Li3VTe4 (Pm-3m)

This crystal was modelled from Ag3SbTe4 (Pm-3m) by replacing Ag by Li, then replacing Sb by V.

PBEsol: plane-wave DFT (Quantum ESPRESSO), gave the structure
PET-OMat-S: machine-learned potential, relaxed for itself

Computing times, on virtual CPUs of a shared server
Method | k-points | One run
PBEsol (Quantum ESPRESSO) | 7×7×7 | 2.8 min on 8 CPUs
LAK (VASP) | 7×7×7 | not given
PET-OMat-S | n/a | under 1 s on 1 CPU
One run is the wall time to compute the 8-atom cell from scratch, at fixed geometry with those k-points, plus any analysis of its bands, orbitals and charges, which differs between methods.

A machine-learned potential finds that this structure, once disturbed, distorts and gains at least 560 meV per atom. The density of states is a broadened average over interpolated bands, and can be 20% or more from the value at the Fermi level itself. The spins were started parallel, and another order may lie lower.

Formation energy (eV/atom): PBEsol gives 0.063, PET-OMat-S gives 0.026
Spin moment per atom (μB): PBEsol gives 0.52
Volume per atom (Å³): PBEsol gives 25.59, PET-OMat-S gives 26.66
Density of states at E_F (states/eV per atom): PBEsol gives 0.93

It has no band gap in PBEsol, and the states at the Fermi level are mainly V d.

At 0 K, PET-OMat-S finds it unstable, with imaginary vibration at the zone centre (down to 67i cm⁻¹). In PBEsol it is unstable against its elements.

Cubic, Pm-3m (No. 221), with a = 5.893 Å
Li 3c (0, 1/2, 1/2)
V 1b (1/2, 1/2, 1/2)
Te 3d (0, 0, 1/2), 1a (0, 0, 0)